Relaxed structures from a DFT study of interstitial B in GeSe2 (I-42d)

They can include metastable forms and reference structures, such as a clean host or a free molecule. Learned potentials proposed many of the starting structures, and made any amorphous part.

A periodic cell (BGe16Se32, charge +3), relaxed in r2SCAN+rVV10:
49
Lattice="-11.5864 0 0 0 -11.5864 0 -5.7932 -5.7932 9.6418" pbc="T T T"
B -2.89 -2.906 0.001
Ge -0.084 -5.73 0.113
Ge -5.692 -0.061 0.101
Se -10.291 -10.322 1.23
Se -4.24 -10.133 1.171
Se -1.542 -7.239 1.179
Se -7.096 -7.065 1.215
Se -4.099 -4.19 1.215
Se -1.682 -1.625 1.219
Se -7.144 -1.503 1.238
Se -10.213 -4.295 1.253
Ge -5.737 -8.68 2.338
Ge -11.647 -8.698 2.356
Ge -11.686 -3.029 2.57
Ge -5.673 -2.764 2.559
Se -7.257 -10.138 3.422
Se -10.138 -7.236 3.443
Se -10.231 -13.073 3.641
Se -13.042 -10.135 3.611
Se -4.335 -7.247 3.598
Se -7.128 -4.296 3.64
Se -4.258 -12.959 3.8
Se -13.094 -4.427 3.814
Ge -8.682 -8.681 4.62
Ge -8.681 -14.476 4.816
Ge -2.907 -8.692 4.817
Ge -14.477 -14.485 5.013
Se -10.202 -10.06 5.83
Se -7.161 -7.301 5.827
Se -7.282 -12.935 6.008
Se -4.351 -10.142 6.023
Se -13.056 -7.261 6.038
Se -10.088 -4.438 5.988
Se -13.03 -13.043 6.203
Se -4.348 -4.336 6.198
Ge -8.817 -11.476 7.078
Ge -8.562 -5.901 7.075
Ge -14.496 -11.529 7.283
Ge -14.483 -5.849 7.295
Se -12.849 -16.078 8.405
Se -7.294 -16.017 8.39
Se -16.106 -12.892 8.415
Se -10.085 -12.946 8.394
Se -13.041 -10.033 8.448
Se -7.402 -9.899 8.425
Se -9.97 -7.487 8.424
Se -15.925 -7.34 8.475
Ge -11.53 -11.486 9.524
Ge -5.862 -5.888 9.535

A periodic cell (BGe16Se32, charge +1), relaxed in r2SCAN+rVV10:
49
Lattice="-11.5864 0 0 0 -11.5864 0 -5.7932 -5.7932 9.6418" pbc="T T T"
Ge -5.833 -5.788 0.005
Ge -11.6 -5.753 0.112
Se -10.326 -10.262 0.865
Se -6.993 -1.524 0.915
Se -4.296 -10.093 1.125
Se -1.252 -1.242 1.056
Se -7.261 -7.252 1.2
Se -1.42 -7.313 1.233
Se -4.373 -4.373 1.234
Ge -9.509 -1.177 1.311
Se -10.185 -4.317 1.409
Ge -5.81 -8.727 2.349
Ge -11.605 -8.827 2.405
Ge -5.745 -2.909 2.465
Ge -11.722 -2.823 2.484
Se -7.267 -10.219 3.497
Se -4.38 -12.943 3.585
Se -10.146 -7.382 3.568
Se -4.36 -7.313 3.58
Se -13.184 -4.282 3.607
Se -7.335 -4.244 3.572
Se -13.063 -10.207 3.659
Se -10.381 -13.028 4.019
Ge -3.002 -14.414 4.84
Ge -8.65 -8.768 4.771
Ge -2.916 -8.71 4.827
Ge -8.677 -14.434 4.951
Se -7.162 -7.297 5.879
Se -13.095 -7.199 6.011
Se -10.015 -4.445 6.043
Se -4.443 -4.283 6.018
Se -13.141 -13.028 6.086
Se -10.072 -10.131 6.077
Se -4.393 -10.096 6.061
Se -7.21 -13.039 6.152
Ge -8.543 -5.9 7.205
Ge -14.555 -5.74 7.168
Ge -8.661 -11.564 7.325
Ge -14.543 -11.533 7.273
Se -10.119 -7.267 8.333
Se -13.07 -15.894 8.366
Se -13.05 -10.12 8.44
Se -16.174 -7.032 8.417
Se -7.156 -16.128 8.541
Se -15.939 -12.953 8.539
Se -10.146 -13.006 8.466
Se -7.247 -10.108 8.552
Ge -11.445 -17.241 9.427
B -5.86 -5.763 9.511

A periodic cell (BGe16Se32, charge -1), relaxed in r2SCAN+rVV10:
49
Lattice="-11.5864 0 0 0 -11.5864 0 -5.7932 -5.7932 9.6418" pbc="T T T"
Ge -5.754 -11.538 0.088
B -10.416 -11.354 0.133
Ge -5.84 -5.808 0.053
Ge -0.783 -11.468 0.673
Se -9.521 -9.788 0.752
Se -1.802 -1.979 0.908
Se -10.227 -4.33 1.136
Se -1.319 -7.347 1.179
Se -4.365 -4.344 1.213
Se -7.22 -1.426 1.24
Se -7.237 -7.241 1.317
Se -4.37 -10.117 1.374
Ge -11.252 -8.787 2.126
Ge -11.751 -2.974 2.34
Ge -5.803 -2.899 2.435
Ge -5.774 -8.62 2.592
Se -12.747 -10.46 2.823
Se -10.32 -13.067 3.533
Se -7.295 -4.358 3.555
Se -4.428 -13.038 3.708
Se -7.222 -10.141 3.727
Se -10.167 -7.354 3.657
Se -13.08 -4.391 3.696
Se -4.334 -7.264 3.812
Ge -8.826 -2.951 4.695
Ge -14.49 -14.446 4.845
Ge -14.333 -8.916 4.814
Ge -8.686 -8.728 4.903
Se -7.405 -13.099 5.936
Se -13.135 -12.816 5.908
Se -12.913 -7.144 5.879
Se -10.232 -4.434 5.892
Se -10.228 -10.128 6.051
Se -7.279 -7.232 6.1
Se -4.222 -4.292 6.173
Se -4.428 -9.848 6.375
Ge -8.839 -11.693 7.192
Ge -14.615 -11.486 7.232
Ge -14.204 -5.752 7.157
Ge -8.782 -5.774 7.228
Se -16.019 -13.016 8.347
Se -7.377 -10.242 8.347
Se -12.826 -15.855 8.401
Se -10.205 -13.096 8.512
Se -13.072 -10.161 8.494
Se -10.171 -7.224 8.481
Se -15.733 -6.958 8.546
Se -7.518 -15.893 8.556
Ge -5.849 -11.588 9.564

A periodic cell (BGe16Se32, atomic moments summing to 0.7 μB), relaxed in r2SCAN+rVV10:
49
Lattice="-11.5864 0 0 0 -11.5864 0 -5.7932 -5.7932 9.6418" pbc="T T T"
Ge -5.835 -5.798 0.015
Ge -5.784 -11.555 0.066
B -10.484 -11.328 0.24
Ge -0.86 -11.427 0.792
Se -9.541 -9.779 0.83
Se -1.815 -1.941 1.037
Se -10.195 -4.343 1.109
Se -1.271 -7.308 1.195
Se -7.283 -7.227 1.214
Se -4.388 -4.357 1.218
Se -4.413 -10.108 1.342
Se -7.246 -1.411 1.251
Ge -11.217 -8.71 2.208
Ge -11.722 -3.016 2.352
Ge -5.818 -2.898 2.427
Ge -5.854 -8.624 2.496
Se -12.684 -10.407 2.978
Se -10.254 -13.109 3.495
Se -7.272 -4.367 3.581
Se -4.402 -13.076 3.697
Se -7.238 -10.096 3.738
Se -10.123 -7.239 3.683
Se -4.386 -7.182 3.651
Se -13.077 -4.444 3.668
Ge -2.894 -8.724 4.737
Ge -8.782 -2.95 4.724
Ge -2.904 -2.931 4.825
Ge -8.678 -8.66 4.918
Se -13.047 -12.978 5.944
Se -10.192 -4.394 5.949
Se -7.374 -13.102 5.959
Se -10.189 -10.131 6.025
Se -12.984 -7.304 6.009
Se -4.376 -10.032 6.095
Se -4.277 -4.378 6.097
Se -7.279 -7.192 6.157
Ge -8.8 -11.668 7.192
Ge -14.5 -11.543 7.16
Ge -14.313 -5.797 7.212
Ge -8.771 -5.744 7.296
Se -12.842 -15.901 8.33
Se -15.962 -13.008 8.282
Se -7.311 -10.229 8.334
Se -13.06 -10.158 8.442
Se -10.2 -13.07 8.475
Se -10.199 -7.227 8.467
Se -7.501 -15.863 8.627
Se -15.848 -6.948 8.636
Ge -5.803 -11.598 9.529

A periodic cell (BGe16Se32, charge +2, atomic moments summing to 0.7 μB), relaxed in r2SCAN+rVV10:
49
Lattice="-11.5864 0 0 0 -11.5864 0 -5.7932 -5.7932 9.6418" pbc="T T T"
Ge -11.563 -5.765 0.042
Se -10.366 -10.262 0.89
Se -6.996 -1.588 0.91
Se -1.375 -1.214 1.071
Se -4.316 -10.106 1.179
Se -1.391 -7.308 1.19
Se -7.247 -7.241 1.208
Se -4.359 -4.351 1.194
Se -10.195 -4.272 1.346
Ge -9.391 -1.039 1.331
Ge -5.815 -8.704 2.39
Ge -11.808 -2.848 2.365
Ge -11.609 -8.768 2.455
Ge -5.727 -2.979 2.514
Se -7.257 -10.205 3.548
Se -4.367 -12.993 3.608
Se -10.116 -7.332 3.569
Se -4.355 -7.275 3.588
Se -13.131 -4.321 3.619
Se -7.334 -4.319 3.578
Se -13.045 -10.181 3.682
Se -10.294 -13.043 3.786
Ge -2.973 -14.466 4.848
Ge -8.665 -8.755 4.799
Ge -2.927 -8.694 4.829
Ge -8.64 -14.469 4.93
Se -7.188 -7.283 5.941
Se -13.087 -13.067 6.048
Se -10.06 -4.392 6.043
Se -7.206 -13.013 6.085
Se -10.098 -10.148 6.064
Se -4.367 -10.12 6.053
Se -13.119 -7.212 6.07
Se -4.442 -4.296 6.06
Ge -14.499 -11.564 7.237
Ge -8.584 -5.855 7.221
Ge -14.565 -5.746 7.219
Ge -8.673 -11.578 7.3
Se -10.172 -7.233 8.322
Se -13.128 -15.868 8.431
Se -13.019 -10.142 8.405
Se -7.155 -16.094 8.538
Se -15.915 -12.992 8.488
Se -10.12 -13.035 8.473
Se -7.239 -10.125 8.507
Se -16.197 -7.05 8.543
Ge -11.475 -17.206 9.447
Ge -11.608 -11.6 9.63
B -5.94 -5.767 9.576

A periodic cell (BGe32Se64, charge +3), relaxed in r2SCAN+rVV10:
97
Lattice="0 -11.5864 -9.6418 -11.5864 0 -9.6418 11.5864 0 -9.6418" pbc="T T T"
Ge -0.013 -8.744 -26.515
Se -1.406 -10.11 -25.173
Se -1.473 -7.089 -22.944
Se -4.326 -10.053 -22.827
Se 1.494 -10.107 -22.835
Ge 2.85 -5.783 -21.71
Ge -2.89 -11.516 -21.62
Se 4.616 -10.28 -20.589
Se 1.181 -7.098 -20.592
Se -7.338 -10.12 -20.464
Se -1.396 -10.086 -20.473
Se -4.24 -7.17 -20.508
Se -1.61 -4.093 -20.504
Ge -5.841 -11.535 -19.29
Ge 0.06 -11.529 -19.284
Ge 5.738 -5.848 -19.286
Ge -0.071 -5.709 -19.177
Se -4.379 -10.044 -18.151
Se 1.475 -10.037 -18.106
Se 4.324 -7.34 -18.106
Se -4.092 -4.17 -18.071
Se 1.383 -4.245 -18.072
Se -1.692 -1.619 -18.067
Se -10.277 -10.403 -17.998
Se 7.298 -10.212 -18.008
Se -1.493 -7.156 -17.999
Se -7.095 -6.981 -18
Ge 5.779 -8.737 -16.87
Ge -5.776 -8.64 -16.872
Ge 0.022 -8.641 -16.867
Ge -0.11 -3.031 -16.717
Ge -5.675 -2.763 -16.72
Se -7.272 -10.097 -15.756
Se -1.46 -10.121 -15.76
Se -10.109 -7.284 -15.753
Se 7.257 -7.256 -15.758
Se 4.265 -4.33 -15.744
Se 4.36 -10.159 -15.627
Se 1.44 -7.222 -15.619
Se -7.09 -4.316 -15.645
Se 1.299 -1.476 -15.635
Se -4.385 -7.271 -15.529
Se -1.523 -4.423 -15.467
Se -4.266 -1.369 -15.467
Ge -8.688 -8.69 -14.474
Ge 2.902 -8.691 -14.463
Ge 8.672 -8.633 -14.45
Ge -8.631 -2.876 -14.489
Ge 2.845 -2.916 -14.483
Ge -2.873 -8.745 -14.448
Ge -2.892 -2.894 -14.25
Se 7.17 -4.261 -13.455
Se -10.102 -4.393 -13.414
Se 4.317 -1.401 -13.409
Se -4.311 -10.291 -13.301
Se 1.434 -10.149 -13.301
Se 4.367 -7.231 -13.303
Se -7.279 -7.268 -13.202
Se -1.463 -7.325 -13.183
Se 1.469 -4.326 -13.169
Se -7.254 -1.467 -13.175
Se -4.348 -4.368 -13.124
Se -1.439 -1.416 -13.129
Ge 8.566 -5.676 -12.212
Ge 2.853 -11.574 -12.062
Ge 2.945 -5.812 -12.059
Ge 2.95 -0.011 -12.065
Ge -2.901 -5.863 -11.978
Se -1.542 -10.213 -10.862
Se 4.431 -4.294 -10.936
Se 7.418 -1.694 -10.864
Se -10.216 -1.508 -10.94
Se -4.396 -7.292 -10.834
Se 1.544 -7.266 -10.826
Se -7.338 -4.385 -10.785
Se -1.437 -4.419 -10.806
Se -4.353 -1.376 -10.809
Se 1.548 -1.407 -10.783
Ge 5.882 -5.715 -9.76
Ge 11.51 -0.086 -9.76
Ge 0.052 -5.848 -9.649
B 8.696 -2.894 -9.644
Ge 5.878 -0.079 -9.536
Se -1.41 -7.338 -8.509
Se -4.42 -4.359 -8.487
Se 1.496 -4.392 -8.463
Se -7.287 -1.401 -8.46
Se -1.37 -1.428 -8.482
Se 4.421 -1.536 -8.424
Ge -5.86 -2.895 -7.309
Ge 0.07 -2.898 -7.311
Se -1.419 -4.352 -6.17
Se -4.372 -1.443 -6.163
Se 1.532 -1.463 -6.104
Ge -2.893 -2.898 -5.043
Se -1.365 -1.531 -3.823
Ge -2.757 -0.117 -2.575

A periodic cell (BGe32Se64, charge +1), relaxed in r2SCAN+rVV10:
97
Lattice="0 -11.5864 -9.6418 -11.5864 0 -9.6418 11.5864 0 -9.6418" pbc="T T T"
Ge 0.027 -8.84 -26.554
Se -1.442 -10.206 -25.308
Ge -2.832 -8.675 -24.124
Se -4.28 -10.122 -22.933
Se 1.488 -10.136 -22.867
Se -1.402 -7.215 -22.925
Ge -2.834 -11.553 -21.726
Ge -2.858 -5.795 -21.699
Ge 2.885 -5.822 -21.715
Ge 2.925 -11.579 -21.647
Se -7.291 -10.093 -20.501
Se -1.399 -10.131 -20.498
Se 4.381 -10.148 -20.464
Se -4.308 -7.227 -20.492
Se -1.448 -4.329 -20.47
Se 1.451 -7.215 -20.443
Ge -5.676 -11.424 -19.413
Ge 0.022 -11.576 -19.265
Ge -5.755 -5.795 -19.271
Ge 0.008 -5.752 -19.27
Ge 5.784 -5.824 -19.282
Se -10.296 -10.281 -18.448
Se -1.245 -1.227 -18.221
Se 7.26 -10.154 -18.077
Se -4.279 -10.096 -18.076
Se 1.459 -10.132 -18.055
Se -7.203 -7.254 -18.084
Se -1.425 -7.199 -18.058
Se 4.366 -7.249 -18.04
Se -4.334 -4.356 -18.046
Se 1.41 -4.297 -17.961
Ge 2.055 -1.219 -18.021
Ge -5.767 -8.684 -16.868
Ge 0.01 -8.675 -16.875
Ge 5.823 -8.714 -16.869
Ge -5.787 -2.902 -16.861
Ge 5.87 -2.99 -16.798
Ge -0.151 -2.863 -16.843
Se -10.089 -7.38 -15.781
Se -7.212 -10.178 -15.716
Se -1.441 -10.125 -15.688
Se 4.362 -10.136 -15.663
Se 7.281 -7.266 -15.684
Se 1.459 -7.229 -15.686
Se -1.586 -4.335 -15.703
Se 4.245 -4.315 -15.718
Se -4.36 -1.444 -15.651
Se -4.336 -7.274 -15.62
Se -7.223 -4.338 -15.638
Se 1.231 -1.493 -15.334
Ge -8.654 -8.748 -14.483
Ge 2.921 -8.666 -14.496
Ge -2.866 -8.712 -14.429
Ge -2.967 -2.897 -14.417
Ge 2.913 -2.893 -14.353
Se 1.445 -10.077 -13.293
Se -7.251 -7.258 -13.287
Se 4.373 -7.232 -13.294
Se -10.146 -4.378 -13.279
Se 7.279 -4.355 -13.263
Se -4.264 -10.178 -13.209
Se -1.436 -7.244 -13.235
Se -4.366 -4.357 -13.186
Se 1.485 -4.383 -13.213
Se -7.302 -1.468 -13.205
Se -1.459 -1.519 -13.214
Se 4.376 -1.44 -13.215
Ge 2.851 -11.543 -12.093
Ge -2.896 -5.82 -12.028
Ge 2.939 -5.834 -12.029
Ge 8.754 -0.055 -12.004
Se 7.239 -1.482 -10.86
Se -4.324 -1.382 -10.915
Se -10.415 -1.229 -10.914
Se -4.345 -7.26 -10.826
Se 1.475 -7.261 -10.833
Se -7.26 -4.392 -10.849
Se -1.457 -4.397 -10.792
Se 4.35 -4.376 -10.812
Se 1.466 -1.434 -10.824
Se -1.369 -10.304 -10.723
B -0.077 -11.542 -9.782
Ge 0.023 -5.833 -9.621
Ge 5.829 -0.023 -9.636
Se -6.982 -1.532 -8.647
Se -1.387 -7.347 -8.453
Se -4.328 -4.37 -8.456
Se 1.45 -4.373 -8.42
Se -1.431 -1.447 -8.449
Se 4.372 -1.445 -8.422
Ge 0.003 -2.906 -7.247
Se -1.458 -4.347 -6.064
Se -4.368 -1.465 -5.988
Se 1.441 -1.469 -6.031
Ge -2.868 -2.91 -4.823
Ge 2.877 -2.914 -4.823
Se -1.419 -1.452 -3.667

A periodic cell (BGe32Se64, charge -1), relaxed in r2SCAN+rVV10:
97
Lattice="0 -11.5864 -9.6418 -11.5864 0 -9.6418 11.5864 0 -9.6418" pbc="T T T"
Ge -0.744 -11.517 -28.242
Se -1.156 -10.453 -26.162
Ge -2.698 -8.976 -24.176
Ge 2.903 -8.685 -24.087
Se 1.42 -10.119 -22.919
Se -1.488 -7.238 -22.9
Se -4.387 -10.11 -22.745
Ge -2.898 -5.866 -21.724
Ge 2.906 -5.8 -21.643
Se -6.993 -10.164 -20.56
Se -1.448 -10.194 -20.489
Se 4.271 -10.176 -20.497
Se -4.406 -7.251 -20.506
Se 1.482 -7.269 -20.465
Se -1.475 -4.425 -20.486
Ge -0.02 -5.852 -19.301
B -10.391 -11.383 -19.169
Ge 5.803 -5.818 -19.23
Se -9.508 -9.79 -18.6
Se -1.762 -2.009 -18.319
Se 1.439 -10.173 -18.057
Se 7.171 -10.166 -18.079
Se -1.45 -7.299 -18.08
Se 4.369 -7.277 -18.062
Se -7.224 -7.2 -18.054
Se -4.359 -4.352 -18.071
Se 1.4 -4.413 -18.066
Se -4.304 -10.115 -18.019
Ge -11.23 -8.777 -17.196
Ge -5.785 -8.67 -16.865
Ge -0.003 -8.721 -16.858
Ge -0.128 -3.014 -16.918
Ge -5.795 -2.907 -16.859
Ge 5.83 -8.667 -16.801
Se 1.297 -1.441 -15.816
Se 4.307 -10.128 -15.702
Se 1.423 -7.264 -15.653
Se -4.329 -7.245 -15.651
Se -7.25 -4.365 -15.677
Se 4.303 -4.309 -15.721
Se -7.222 -10.111 -15.642
Se -1.424 -10.147 -15.607
Se 7.277 -7.358 -15.551
Se -10.199 -7.319 -15.642
Se -1.452 -4.433 -15.556
Se -4.358 -1.484 -15.625
Ge 2.819 -2.836 -14.606
Ge 2.914 -8.683 -14.475
Ge -2.916 -8.718 -14.438
Ge -8.644 -2.912 -14.436
Ge -2.895 -2.923 -14.438
Ge 8.732 -2.943 -14.433
Se -7.096 -1.474 -13.37
Se 4.257 -1.41 -13.373
Se -4.391 -10.185 -13.312
Se 4.374 -7.194 -13.337
Se 1.456 -4.297 -13.343
Se -1.489 -1.392 -13.31
Se 1.578 -10.16 -13.188
Se -1.473 -7.307 -13.192
Se -7.25 -7.24 -13.228
Se -10.097 -4.301 -13.179
Se -4.334 -4.346 -13.195
Se 7.26 -4.333 -13.229
Ge 2.958 -5.703 -12.162
Ge -8.439 -0.001 -12.114
Ge 2.833 -0.017 -12.084
Ge -2.887 -5.804 -12.014
Ge -2.963 -0.011 -12.043
Ge 8.59 -0.044 -12.042
Se 1.46 -7.099 -10.996
Se -1.464 -4.303 -10.858
Se 4.369 -4.308 -10.87
Se 7.082 -1.478 -10.911
Se -4.312 -7.239 -10.785
Se -7.223 -4.373 -10.797
Se 1.437 -1.47 -10.848
Se -1.69 -10.194 -10.731
Se -4.237 -1.517 -10.719
Se -9.922 -1.226 -10.728
Ge 5.796 -5.78 -9.663
Ge 0.053 -5.702 -9.7
Ge -5.673 -0.035 -9.592
Ge -0.006 -0.024 -9.633
Ge 5.722 -0.01 -9.629
Se -1.239 -7.297 -8.54
Se -4.327 -4.387 -8.387
Se 1.494 -4.298 -8.45
Se -1.411 -1.475 -8.388
Se 4.318 -1.482 -8.406
Se -7.168 -1.417 -8.384
Ge -5.751 -2.912 -7.214
Ge 0.035 -2.914 -7.188
Se -1.391 -4.38 -5.993
Se -4.294 -1.495 -6.007
Se 1.463 -1.473 -5.96
Se -1.475 -1.455 -3.554

A periodic cell (BGe32Se64, atomic moments summing to 0.7 μB), relaxed in r2SCAN+rVV10:
97
Lattice="0 -11.5864 -9.6418 -11.5864 0 -9.6418 11.5864 0 -9.6418" pbc="T T T"
Ge -0.807 -11.459 -28.137
Se -1.074 -10.345 -25.989
Ge -2.864 -8.852 -24.245
Se 1.447 -10.081 -22.974
Se -1.462 -7.325 -23.002
Se -4.356 -10.188 -22.903
Ge 2.832 -11.564 -21.752
Ge -8.473 -11.559 -21.695
Ge 2.926 -5.781 -21.641
Se -6.941 -10.123 -20.606
Se -1.415 -10.147 -20.555
Se -4.371 -7.269 -20.57
Se -1.446 -4.474 -20.573
Se 4.264 -10.152 -20.492
Se 1.485 -7.284 -20.518
Ge -5.62 -11.57 -19.262
Ge 0.006 -11.57 -19.3
Ge -0.018 -5.894 -19.328
Ge 5.799 -5.79 -19.211
B -10.444 -11.307 -19.067
Se -9.524 -9.717 -18.564
Se -1.759 -1.99 -18.296
Se 1.437 -10.142 -18.062
Se 7.104 -10.146 -18.086
Se -1.469 -7.313 -18.106
Se -7.182 -7.184 -18.101
Se -4.332 -4.364 -18.089
Se 1.387 -4.427 -18.109
Se -4.248 -10.08 -18.032
Se 4.303 -7.215 -18.048
Ge -11.192 -8.658 -17.159
Ge -0.025 -8.718 -16.851
Ge -5.74 -8.634 -16.883
Ge -0.113 -3.029 -16.923
Ge -5.799 -2.937 -16.878
Ge 5.713 -8.687 -16.845
Se 1.329 -1.437 -15.875
Se -7.185 -10.073 -15.667
Se 7.238 -7.317 -15.689
Se -7.252 -4.367 -15.663
Se 4.318 -4.258 -15.749
Se -1.43 -10.14 -15.578
Se 4.272 -10.126 -15.642
Se 1.399 -7.252 -15.648
Se -10.102 -7.221 -15.642
Se -4.301 -7.228 -15.631
Se -1.434 -4.449 -15.565
Se -4.372 -1.519 -15.631
Ge 2.843 -2.796 -14.621
Ge -8.624 -8.642 -14.454
Ge -2.897 -2.952 -14.454
Ge -2.91 -8.706 -14.401
Ge 2.855 -8.672 -14.435
Ge -8.643 -2.897 -14.428
Se 1.478 -4.256 -13.36
Se -1.454 -1.419 -13.36
Se 4.27 -1.352 -13.403
Se -4.385 -10.167 -13.265
Se 4.352 -7.19 -13.346
Se 7.293 -4.376 -13.317
Se -7.135 -1.473 -13.285
Se -7.208 -7.219 -13.2
Se -4.331 -4.352 -13.184
Se -10.09 -4.281 -13.159
Se 1.532 -10.132 -13.11
Se -1.466 -7.306 -13.142
Ge 8.706 -5.897 -12.158
Ge 2.975 -5.657 -12.172
Ge -2.875 -0.014 -12.09
Ge -2.891 -5.802 -11.982
Ge 8.588 -0.024 -11.983
Se 1.484 -7.044 -10.985
Se -1.47 -4.275 -10.852
Se 4.422 -4.276 -10.909
Se 7.083 -1.476 -10.879
Se 1.413 -1.434 -10.907
Se -7.221 -4.344 -10.78
Se -4.209 -1.478 -10.784
Se -4.323 -7.232 -10.744
Se -1.731 -10.148 -10.637
Se -9.965 -1.158 -10.621
Ge 5.835 -5.772 -9.716
Ge 0.078 -5.641 -9.699
Ge 5.676 -0.031 -9.63
Se -1.22 -7.228 -8.517
Se 1.523 -4.239 -8.454
Se -4.313 -4.352 -8.394
Se 4.288 -1.501 -8.391
Se -7.117 -1.375 -8.426
Se -1.402 -1.417 -8.397
Ge -5.718 -2.86 -7.22
Ge 0.063 -2.845 -7.202
Se -1.368 -4.304 -6.009
Se -4.276 -1.443 -5.99
Se 1.47 -1.429 -5.927
Ge -2.829 -2.89 -4.786
Se -1.465 -1.437 -3.485

A periodic cell (BGe32Se64, charge +2, atomic moments summing to 0.7 μB), relaxed in r2SCAN+rVV10:
97
Lattice="0 -11.5864 -9.6418 -11.5864 0 -9.6418 11.5864 0 -9.6418" pbc="T T T"
Se -1.521 -10.088 -25.301
Ge 2.793 -8.757 -24.163
Se -4.317 -10.163 -22.874
Se 1.406 -10.219 -22.943
Se -1.479 -7.241 -22.864
Ge -2.771 -11.562 -21.764
Ge 2.862 -5.893 -21.726
Ge -2.924 -5.805 -21.657
Ge -8.761 -11.546 -21.56
Se 4.335 -10.16 -20.511
Se -1.385 -10.142 -20.489
Se 1.424 -7.3 -20.482
Se -4.405 -7.229 -20.484
Se -1.475 -4.375 -20.448
Se -7.27 -10.159 -20.302
B 11.414 -11.5 -19.288
Ge 5.826 -5.909 -19.322
Ge -0.015 -5.837 -19.294
Se -10.591 -9.936 -18.44
Se -1.376 -1.149 -18.204
Se 1.467 -10.156 -18.063
Se 7.194 -10.136 -18.089
Se -7.276 -7.258 -18.127
Se 1.425 -4.334 -18.138
Se -4.283 -10.194 -18.049
Se -1.437 -7.254 -18.038
Se 4.352 -7.253 -18.05
Se -4.419 -4.367 -18.03
Ge -0.089 -2.815 -17.128
Ge -5.811 -8.719 -16.983
Ge 0.005 -8.727 -16.862
Ge 5.76 -8.731 -16.832
Ge 11.404 -8.563 -16.832
Ge 5.992 -3.073 -16.808
Se -7.321 -10.213 -15.805
Se -10.133 -7.25 -15.756
Se 4.328 -4.381 -15.768
Se -1.409 -4.23 -15.79
Se 1.467 -1.399 -15.819
Se -1.447 -10.173 -15.671
Se -4.435 -7.34 -15.657
Se 7.188 -7.247 -15.65
Se -4.393 -1.422 -15.682
Se 4.345 -10.168 -15.579
Se 1.451 -7.294 -15.642
Se -7.26 -4.311 -15.571
Ge -2.898 -8.739 -14.473
Ge -2.906 -2.859 -14.542
Ge 3.018 -2.86 -14.533
Ge 2.891 -8.711 -14.409
Ge 8.636 -8.647 -14.421
Ge -8.737 -2.904 -14.362
Ge 8.752 -2.942 -14.406
Se -7.302 -7.333 -13.36
Se -4.313 -4.355 -13.351
Se 1.48 -4.251 -13.398
Se -1.399 -1.456 -13.36
Se -1.457 -7.232 -13.347
Se 4.392 -1.387 -13.325
Se -4.301 -10.185 -13.227
Se 4.314 -7.214 -13.244
Se -10.172 -4.361 -13.169
Se 7.254 -4.351 -13.242
Se 1.416 -10.078 -13.111
Se -7.344 -1.46 -13.065
Ge -2.884 -5.794 -12.117
Ge 2.885 -5.708 -12.107
Ge 2.897 -0.015 -12.065
Ge 8.688 -0.074 -11.99
Se -4.223 -1.457 -10.964
Se -4.294 -7.291 -10.92
Se 1.381 -7.124 -10.948
Se -7.192 -4.493 -10.933
Se -1.468 -4.306 -10.922
Se 4.31 -4.296 -10.852
Se 1.453 -1.468 -10.885
Se -1.37 -10.311 -10.787
Se 7.17 -1.492 -10.842
Se -10.221 -1.148 -10.362
Ge -5.607 0 -9.757
Ge 5.746 -5.764 -9.661
Ge -0.027 -5.708 -9.668
Ge 0.045 -0.017 -9.64
Ge 5.758 -0.024 -9.63
Se -6.929 -1.796 -8.768
Se -1.533 -7.155 -8.504
Se -4.258 -4.449 -8.515
Se 1.446 -4.354 -8.407
Se -1.4 -1.464 -8.442
Se 4.298 -1.435 -8.404
Ge -8.872 -0.133 -8.101
Ge 0.028 -2.887 -7.196
Ge 5.736 -2.886 -7.203
Se -1.43 -4.352 -6.035
Se -4.298 -1.509 -6.003
Se 1.44 -1.451 -5.943
Se -1.43 -1.477 -3.567

A periodic cell (BGe16Se32, charge -1), relaxed in r2SCAN+rVV10:
49
Lattice="-11.5864 0 0 0 -11.5864 0 -5.7932 -5.7932 9.6418" pbc="T T T"
Ge -0.052 -5.81 0.013
Ge -11.639 -11.544 0.111
Ge -5.764 -5.798 0.058
Se -1.529 -1.566 1.116
B -10.666 -10.124 1.226
Se -8.856 -10.054 1.153
Se -4.398 -10.141 1.209
Se -7.247 -7.3 1.172
Se -10.191 -4.347 1.192
Se -4.301 -4.282 1.164
Se -7.234 -1.397 1.217
Se -1.52 -7.152 1.274
Ge -11.666 -8.739 2.346
Ge -11.649 -2.903 2.387
Ge -5.766 -2.863 2.369
Ge -5.816 -8.699 2.462
Se -7.229 -4.329 3.534
Se -10.179 -13.043 3.569
Se -4.358 -13.018 3.636
Se -13.141 -10.142 3.602
Se -10.206 -7.32 3.625
Se -4.356 -7.233 3.611
Se -13.052 -4.326 3.671
Se -7.049 -10.126 3.919
Ge -8.692 -2.903 4.74
Ge -2.923 -14.465 4.845
Ge -8.724 -8.697 4.83
Ge -2.954 -8.718 4.836
Se -13.065 -13.013 6.048
Se -7.28 -13.032 5.963
Se -10.165 -10.163 6.022
Se -13.099 -7.253 5.991
Se -7.298 -7.226 6.031
Se -10.139 -4.322 5.963
Se -4.363 -4.324 6.047
Se -4.368 -10.151 6.105
Ge -8.726 -11.618 7.216
Ge -14.506 -5.792 7.23
Ge -8.715 -5.756 7.219
Ge -14.49 -11.579 7.293
Se -12.786 -15.975 8.092
Se -7.264 -10.175 8.394
Se -10.102 -7.246 8.443
Se -7.298 -15.93 8.453
Se -15.957 -13.035 8.465
Se -10.137 -13.046 8.46
Se -13.024 -10.151 8.49
Se -15.95 -7.163 8.48
Ge -11.582 -5.796 9.587
